Relaxed structures: Cu2Bi2HfO4Se2

In Cu2Bi2HfO4Se2, a fraction x of the Se atoms was replaced by S. Every composition used one cell of 22 atoms with 4 of these sites, and the atoms and the lattice relaxed.

Cu2Bi2HfO4Se2 (I4/mmm), relaxed in r2SCAN (VASP):
{"group": "I4/mmm", "cell": {"a": 3.752, "c": 23.879}, "sites": [["Bi", "4e", 0, 0, 0.393], ["Cu", "4d", 0, 0.5, 0.25], ["Hf", "2a", 0, 0, 0], ["O", "8g", 0, 0.5, 0.0513], ["Se", "4e", 0, 0, 0.1812]]}

Cu2Bi2HfO4Se2 (I4/mmm), relaxed in PBEsol (GPAW):
{"group": "I4/mmm", "cell": {"a": 3.739, "c": 23.635}, "sites": [["Bi", "4e", 0, 0, 0.3918], ["Cu", "4d", 0, 0.5, 0.25], ["Hf", "2a", 0, 0, 0], ["O", "8g", 0, 0.5, 0.052], ["Se", "4e", 0, 0, 0.1809]]}

Cu4Bi4Hf2O8Se3S (Amm2), unstable to distortion according to a learned potential, relaxed in PBEsol (GPAW):
{"group": "Amm2", "cell": {"a": 5.28, "b": 5.28, "c": 23.391}, "sites": [["Bi", "2a", 0, 0, 0.3901], ["Bi", "2a", 0, 0, 0.6086], ["Bi", "2b", 0.5, 0, 0.1091], ["Bi", "2b", 0.5, 0, 0.8901], ["Cu", "8f", 0.2448, 0.2448, 0.7527], ["Hf", "2a", 0, 0, 0.9995], ["Hf", "2b", 0.5, 0, 0.4996], ["O", "8f", 0.2496, 0.2496, 0.9466], ["O", "8f", 0.2501, 0.2499, 0.5516], ["S", "2a", 0, 0, 0.8168], ["Se", "2a", 0, 0, 0.1818], ["Se", "2b", 0.5, 0, 0.3191], ["Se", "2b", 0.5, 0, 0.6819]]}

Cu2Bi2HfO4SeS (Cmcm), unstable to distortion according to a learned potential, relaxed in PBEsol (GPAW):
{"group": "Cmcm", "cell": {"a": 5.273, "b": 23.144, "c": 5.268}, "sites": [["Bi", "4c", 0, 0.1396, 0.25], ["Bi", "4c", 0, 0.3608, 0.25], ["Cu", "8e", 0.2402, 0, 0], ["Hf", "4c", 0, 0.25, 0.75], ["O", "16h", 0.2495, 0.1969, 0.5005], ["S", "4c", 0, 0.0659, 0.75], ["Se", "4c", 0, 0.4317, 0.75]]}

Cu4Bi4Hf2O8SeS3 (Amm2), unstable to distortion according to a learned potential, relaxed in PBEsol (GPAW):
{"group": "Amm2", "cell": {"a": 5.26, "b": 5.26, "c": 22.892}, "sites": [["Bi", "2a", 0, 0, 0.3887], ["Bi", "2a", 0, 0, 0.6124], ["Bi", "2b", 0.5, 0, 0.1129], ["Bi", "2b", 0.5, 0, 0.8887], ["Cu", "8f", 0.2451, 0.2452, 0.7471], ["Hf", "2a", 0, 0, 0.0007], ["Hf", "2b", 0.5, 0, 0.5007], ["O", "8f", 0.2496, 0.2496, 0.9472], ["O", "8f", 0.2502, 0.2499, 0.5547], ["S", "2a", 0, 0, 0.1837], ["S", "2a", 0, 0, 0.8151], ["S", "2b", 0.5, 0, 0.6837], ["Se", "2b", 0.5, 0, 0.3172]]}

Cu2Bi2HfO4S2 (Fmmm), relaxed in r2SCAN (VASP):
{"group": "Fmmm", "cell": {"a": 5.263, "b": 5.263, "c": 22.903}, "sites": [["Bi", "8i", 0, 0, 0.3881], ["Cu", "8f", 0.25, 0.25, 0.25], ["Hf", "4a", 0, 0, 0], ["O", "16j", 0.25, 0.25, 0.0536], ["S", "8i", 0, 0, 0.1848]]}

Cu2Bi2HfO4S2 (started in Fmmm), relaxed in PBEsol (GPAW):
{"group": "I4/mmm", "cell": {"a": 3.711, "c": 22.637}, "sites": [["Bi", "4e", 0, 0, 0.3867], ["Cu", "4d", 0, 0.5, 0.25], ["Hf", "2a", 0, 0, 0], ["O", "8g", 0, 0.5, 0.0544], ["S", "4e", 0, 0, 0.1846]]}
